Relaxed structures: MgTe

Biaxial strain was applied to MgTe in the (10-10) plane. Positive strain is tensile. The atoms and the rest of the lattice relaxed, so that the only stress is the imposed one.

MgTe (P63/mmc), relaxed in revPBE (our DFT code):
{"group": "P6_3/mmc", "cell": {"a": 4.266, "c": 6.936}, "sites": [["Mg", "2a", 0, 0, 0], ["Te", "2c", "1/3", "2/3", 0.25]]}

MgTe (P63/mmc), relaxed in BLYP (SIESTA):
{"group": "P6_3/mmc", "cell": {"a": 4.329, "c": 7.013}, "sites": [["Mg", "2a", 0, 0, 0], ["Te", "2c", "1/3", "2/3", 0.25]]}

MgTe (P63/mmc), -2% biaxial strain in the (10-10) plane, relaxed in PBEsol (VASP):
{"group": "Cmcm", "cell": {"a": 4.098, "b": 7.363, "c": 6.671}, "sites": [["Mg", "4a", 0, 0, 0], ["Te", "4c", 0, 0.3318, 0.75]]}

MgTe (P63/mmc), -2% biaxial strain in the (10-10) plane, relaxed in BLYP (SIESTA):
{"group": "Cmcm", "cell": {"a": 4.242, "b": 7.611, "c": 6.873}, "sites": [["Mg", "4a", 0, 0, 0], ["Te", "4c", 0, 0.3336, 0.75]]}

MgTe (P63/mmc), -1% biaxial strain in the (10-10) plane, relaxed in PBEsol (VASP):
{"group": "Cmcm", "cell": {"a": 4.14, "b": 7.301, "c": 6.739}, "sites": [["Mg", "4a", 0, 0, 0], ["Te", "4c", 0, 0.3326, 0.75]]}

MgTe (P63/mmc), -1% biaxial strain in the (10-10) plane, relaxed in BLYP (SIESTA):
{"group": "Cmcm", "cell": {"a": 4.285, "b": 7.551, "c": 6.943}, "sites": [["Mg", "4a", 0, 0, 0], ["Te", "4c", 0, 0.3338, 0.75]]}

MgTe (P63/mmc), +1% biaxial strain in the (10-10) plane, relaxed in PBEsol (VASP):
{"group": "Cmcm", "cell": {"a": 4.224, "b": 7.182, "c": 6.875}, "sites": [["Mg", "4a", 0, 0, 0], ["Te", "4c", 0, 0.334, 0.75]]}

MgTe (P63/mmc), +1% biaxial strain in the (10-10) plane, relaxed in BLYP (SIESTA):
{"group": "Cmcm", "cell": {"a": 4.372, "b": 7.438, "c": 7.084}, "sites": [["Mg", "4a", 0, 0, 0], ["Te", "4c", 0, 0.3328, 0.75]]}

MgTe (P63/mmc), +2% biaxial strain in the (10-10) plane, relaxed in PBEsol (VASP):
{"group": "Cmcm", "cell": {"a": 4.266, "b": 7.126, "c": 6.943}, "sites": [["Mg", "4a", 0, 0, 0], ["Te", "4c", 0, 0.3345, 0.75]]}

MgTe (P63/mmc), +2% biaxial strain in the (10-10) plane, relaxed in revPBE (our DFT code):
{"group": "Cmcm", "cell": {"a": 4.352, "b": 7.277, "c": 7.075}, "sites": [["Mg", "4a", 0, 0, 0], ["Te", "4c", 0, 0.3335, 0.75]]}

MgTe (P63/mmc), +2% biaxial strain in the (10-10) plane, relaxed in r2SCAN (our DFT code):
{"group": "Cmcm", "cell": {"a": 4.293, "b": 7.185, "c": 7.002}, "sites": [["Mg", "4a", 0, 0, 0], ["Te", "4c", 0, 0.3335, 0.75]]}

MgTe (P63/mmc), +2% biaxial strain in the (10-10) plane, relaxed in BLYP (SIESTA):
{"group": "Cmcm", "cell": {"a": 4.415, "b": 7.376, "c": 7.154}, "sites": [["Mg", "4a", 0, 0, 0], ["Te", "4c", 0, 0.3324, 0.75]]}

MgTe (P63/mmc), +2% biaxial strain in the (10-10) plane, other dimensions held, relaxed in PBEsol (VASP):
{"group": "Cmcm", "cell": {"a": 4.266, "b": 7.243, "c": 6.943}, "sites": [["Mg", "4a", 0, 0, 0], ["Te", "4c", 0, 0.3337, 0.75]]}

MgTe (P63/mmc), +2% biaxial strain in the (10-10) plane, other dimensions held, relaxed in BLYP (SIESTA):
{"group": "Cmcm", "cell": {"a": 4.415, "b": 7.497, "c": 7.154}, "sites": [["Mg", "4a", 0, 0, 0], ["Te", "4c", 0, 0.3326, 0.75]]}
